Relaxed structures: AgInSe2

One point defect at a time was put into AgInSe2: In-on-Ag antisite; In vacancy; Ag-on-In antisite. The perfect cell has 32 atoms. Its lattice was held, and the atoms relaxed.

A neutral In-on-Ag antisite in AgInSe2 (I-42d), 32-atom cell, relaxed in r2SCAN:
{"group": "I-4", "cell": {"a": 8.699, "c": 23.749}, "sites": [["Ag", "2b", 0, 0, 0.5], ["Ag", "2c", 0, 0.5, 0.25], ["Ag", "2d", 0, 0.5, 0.75], ["Ag", "8g", 0.2428, 0.2496, 0.3751], ["In", "2a", 0, 0, 0], ["In", "4e", 0, 0, 0.2461], ["In", "4f", 0, 0.5, 0.5001], ["In", "8g", 0.2418, 0.7569, 0.3713], ["Se", "8g", 0.0023, 0.7573, 0.6905], ["Se", "8g", 0.0033, 0.2503, 0.1863], ["Se", "8g", 0.0049, 0.7475, 0.4385], ["Se", "8g", 0.006, 0.7309, 0.9304]]}

A neutral Ag-on-In antisite in AgInSe2 (I-42d), 32-atom cell, relaxed in r2SCAN:
{"group": "I-4", "cell": {"a": 8.699, "c": 23.749}, "sites": [["Ag", "2a", 0, 0, 0], ["Ag", "4e", 0, 0, 0.247], ["Ag", "4f", 0, 0.5, 0.5048], ["Ag", "8g", 0.246, 0.7471, 0.6248], ["In", "2b", 0, 0, 0.5], ["In", "2c", 0, 0.5, 0.25], ["In", "2d", 0, 0.5, 0.75], ["In", "8g", 0.2451, 0.7474, 0.8764], ["Se", "8g", 0.0001, 0.7537, 0.9376], ["Se", "8g", 0.0031, 0.255, 0.1861], ["Se", "8g", 0.0035, 0.25, 0.6888], ["Se", "8g", 0.0037, 0.7512, 0.4379]]}

A neutral Ag-on-In antisite in AgInSe2 (I-42d), 32-atom cell, relaxed in PBEsol:
{"group": "I-4", "cell": {"a": 8.573, "c": 23.762}, "sites": [["Ag", "2a", 0, 0, 0], ["Ag", "4e", 0, 0, 0.2476], ["Ag", "4f", 0, 0.5, 0.5043], ["Ag", "8g", 0.2457, 0.7481, 0.6245], ["In", "2b", 0, 0, 0.5], ["In", "2c", 0, 0.5, 0.25], ["In", "2d", 0, 0.5, 0.75], ["In", "8g", 0.2435, 0.7482, 0.8766], ["Se", "8g", 0.0005, 0.2471, 0.6884], ["Se", "8g", 0.001, 0.7475, 0.4379], ["Se", "8g", 0.001, 0.7489, 0.1861], ["Se", "8g", 0.004, 0.2466, 0.9385]]}
